Hf2CrSi2 (P4/mbm)

The starting structure is a calculated one from the Alexandria database (agm003017494).

How was it computed?
The geometry is from PBEsol (420 eV cutoff) under symmetry constraints. Values from the hybrid HSE06, the machine-learned potential SevenNet-0 and r2SCAN follow a separate relaxation.

Computing times, on virtual CPUs of a shared Intel Xeon server
Method | k-points | One run
PBEsol | 5×5×8 | 48 s on 1 CPU
r2SCAN | 5×5×8 | 67 s on 1 CPU
HSE06 | 5×5×8 | 3.2 min on 6 CPUs
SevenNet-0 | n/a | under 1 s on 1 CPU
PBEsol+DMFT (w2dynamics) | 10×6×6 | not given
One run is the wall time to compute the 10-atom cell from scratch, at fixed geometry with those k-points, plus any analysis of its bands, orbitals and charges, which differs between methods. DMFT's k-points and times are for primitive cells, which can have fewer atoms, and one run covers its bands and all the iterations of its loop.

The properties listed below are for a state with no moment on Cr. HSE06 tends to make a metal's bands too wide and its moments too large, so a GGA is often nearer to measurement. The density of states is a broadened average over interpolated bands, and can be 20% or more from the value at the Fermi level itself.

What does the calculation predict?
Property | PBEsol | HSE06 | SevenNet-0 | r2SCAN
Formation energy (eV/atom) | −0.684 | −0.500 | −0.680 | −0.615
Volume per atom (Å³) | 15.65 | 15.93 | 16.11 | 15.90
Density of states within 0.4 eV of E_F (states/eV per atom) | 0.55 | 0.31 | n/a | 0.45

It has no band gap in PBEsol, and the states at the Fermi level are mainly Cr d and Hf d. It has none in HSE06 either. Dynamical mean-field theory (PBEsol+DMFT in w2dynamics; U = 4.5 eV and J = 0.7 eV on Cr d) describes the paramagnet at 600 K. Such results depend on U and J. The paramagnet is a Fermi liquid. It has a mass enhancement of 1.4 and no large unscreened d moment.

What is known of its stability?
At 0 K, PBEsol finds it unstable against strain.

Where are the atoms?
The crystal is tetragonal, P4/mbm (No. 127), with a = 6.416 Å, c = 3.802 Å. Its sites are Si 4h (0.132, 0.368, 1/2); Cr 2b (0, 0, 1/2); Hf 4g (0.326, 0.174, 0).